Relaxed structures: Ga2NAs

In Ga2NAs, every Ga atom was replaced by Al or In. Each began in the structure of Ga2NAs, and the atoms and the lattice relaxed within its symmetry.

Al2NAs (Pm), relaxed in PBEsol (VASP):
{"group": "Pm", "cell": {"a": 6.115, "b": 3.528, "c": 11.723, "beta": 90.25}, "sites": [["Al", "1a", 0.3325, 0, 0.2895], ["Al", "1a", 0.3802, 0, 0.7104], ["Al", "1a", 0.6387, 0, 0.4817], ["Al", "1a", 0.6469, 0, 0.9641], ["Al", "1b", 0.1701, 0.5, 0.9953], ["Al", "1b", 0.2139, 0.5, 0.4967], ["Al", "1b", 0.7792, 0.5, 0.7654], ["Al", "1b", 0.8272, 0.5, 0.289], ["As", "1a", 0.341, 0, 0.0867], ["As", "1b", 0.172, 0.5, 0.7923], ["As", "1b", 0.8172, 0.5, 0.0677], ["As", "1b", 0.8393, 0.5, 0.5619], ["N", "1a", 0.3504, 0, 0.5431], ["N", "1a", 0.6502, 0, 0.8004], ["N", "1a", 0.6621, 0, 0.322], ["N", "1b", 0.1791, 0.5, 0.3337]]}

In2NAs (Pm), relaxed in PBEsol (VASP):
{"group": "Pm", "cell": {"a": 6.72, "b": 3.881, "c": 12.985, "beta": 90.44}, "sites": [["As", "1a", 0.3439, 0, 0.0818], ["As", "1b", 0.1736, 0.5, 0.8007], ["As", "1b", 0.8145, 0.5, 0.0709], ["As", "1b", 0.8385, 0.5, 0.5619], ["In", "1a", 0.3323, 0, 0.2823], ["In", "1a", 0.3663, 0, 0.7168], ["In", "1a", 0.6443, 0, 0.4847], ["In", "1a", 0.6553, 0, 0.9679], ["In", "1b", 0.1641, 0.5, 0.9989], ["In", "1b", 0.2038, 0.5, 0.4967], ["In", "1b", 0.7946, 0.5, 0.7595], ["In", "1b", 0.8331, 0.5, 0.2827], ["N", "1a", 0.3445, 0, 0.547], ["N", "1a", 0.6541, 0, 0.8013], ["N", "1a", 0.6648, 0, 0.3187], ["N", "1b", 0.1724, 0.5, 0.3281]]}

Al2NAs (Pm), held on the lattice of Ga2NAs, relaxed in PBEsol (VASP):
{"group": "Pm", "cell": {"a": 6.202, "b": 3.575, "c": 11.916, "beta": 90.13}, "sites": [["Al", "1a", 0.3333, 0, 0.2988], ["Al", "1a", 0.3865, 0, 0.7156], ["Al", "1a", 0.613, 0, 0.9558], ["Al", "1a", 0.664, 0, 0.4797], ["Al", "1b", 0.142, 0.5, 0.0052], ["Al", "1b", 0.2652, 0.5, 0.5041], ["Al", "1b", 0.6537, 0.5, 0.2643], ["Al", "1b", 0.7941, 0.5, 0.7559], ["As", "1a", 0.3144, 0, 0.0939], ["As", "1b", 0.1809, 0.5, 0.8013], ["As", "1b", 0.7768, 0.5, 0.0574], ["As", "1b", 0.8745, 0.5, 0.5525], ["N", "1a", 0.3845, 0, 0.5538], ["N", "1a", 0.6501, 0, 0.3194], ["N", "1a", 0.6581, 0, 0.7951], ["N", "1b", 0.3089, 0.5, 0.3472]]}
